Relaxed structures: Hf3ZrSi4S4

Biaxial strain was applied to Hf3ZrSi4S4 in the (100) plane. Positive strain is tensile. Indices refer to the conventional cell of the ordered crystal (I4mm). On the tetragonal axes of the simpler crystal in which Hf and Zr aren't told apart, (100) is of the type {110}. The atoms and the rest of the lattice relaxed, so that the only stress is the imposed one.

Hf3ZrSi4S4 (I4mm), -1.6% biaxial strain in the (100) plane, relaxed in PBE:
{"group": "Imm2", "cell": {"a": 4.913, "b": 5.036, "c": 15.982}, "sites": [["Hf", "2a", 0, 0, 0.1156], ["Hf", "2b", 0, 0.5, 0.3845], ["Hf", "2b", 0, 0.5, 0.8845], ["S", "2a", 0, 0, 0.4396], ["S", "2a", 0, 0, 0.9405], ["S", "2b", 0, 0.5, 0.0593], ["S", "2b", 0, 0.5, 0.5593], ["Si", "8e", 0.2499, 0.2499, 0.2503], ["Zr", "2a", 0, 0, 0.6154]]}

Hf3ZrSi4S4 (I4mm), -0.8% biaxial strain in the (100) plane, relaxed in PBE:
{"group": "Imm2", "cell": {"a": 4.953, "b": 5.013, "c": 16.111}, "sites": [["Hf", "2a", 0, 0, 0.116], ["Hf", "2b", 0, 0.5, 0.3841], ["Hf", "2b", 0, 0.5, 0.8841], ["S", "2a", 0, 0, 0.4393], ["S", "2a", 0, 0, 0.9402], ["S", "2b", 0, 0.5, 0.0595], ["S", "2b", 0, 0.5, 0.5596], ["Si", "8e", 0.2499, 0.2499, 0.2503], ["Zr", "2a", 0, 0, 0.6159]]}

Hf3ZrSi4S4 (I4mm), +0.8% biaxial strain in the (100) plane, relaxed in PBE:
{"group": "Imm2", "cell": {"a": 4.976, "b": 5.033, "c": 16.371}, "sites": [["Hf", "2a", 0, 0, 0.883], ["Hf", "2b", 0, 0.5, 0.117], ["Hf", "2b", 0, 0.5, 0.617], ["S", "2a", 0, 0, 0.0606], ["S", "2a", 0, 0, 0.5615], ["S", "2b", 0, 0.5, 0.4396], ["S", "2b", 0, 0.5, 0.9396], ["Si", "8e", 0.2499, 0.2498, 0.7497], ["Zr", "2a", 0, 0, 0.3831]]}

Hf3ZrSi4S4 (I4mm), +1.6% biaxial strain in the (100) plane, relaxed in PBE:
{"group": "Imm2", "cell": {"a": 4.955, "b": 5.073, "c": 16.501}, "sites": [["Hf", "2a", 0, 0, 0.3822], ["Hf", "2b", 0, 0.5, 0.1178], ["Hf", "2b", 0, 0.5, 0.6178], ["S", "2a", 0, 0, 0.0621], ["S", "2a", 0, 0, 0.5613], ["S", "2b", 0, 0.5, 0.439], ["S", "2b", 0, 0.5, 0.9389], ["Si", "8e", 0.2499, 0.2498, 0.2497], ["Zr", "2a", 0, 0, 0.8823]]}

Hf3ZrSi4S4 (I4mm), +1.6% biaxial strain in the (100) plane, other dimensions held, relaxed in PBE:
{"group": "Imm2", "cell": {"a": 4.993, "b": 5.073, "c": 16.501}, "sites": [["Hf", "2a", 0, 0, 0.3823], ["Hf", "2b", 0, 0.5, 0.1176], ["Hf", "2b", 0, 0.5, 0.6176], ["S", "2a", 0, 0, 0.0622], ["S", "2a", 0, 0, 0.5613], ["S", "2b", 0, 0.5, 0.4389], ["S", "2b", 0, 0.5, 0.9389], ["Si", "8e", 0.2499, 0.2499, 0.2497], ["Zr", "2a", 0, 0, 0.8824]]}
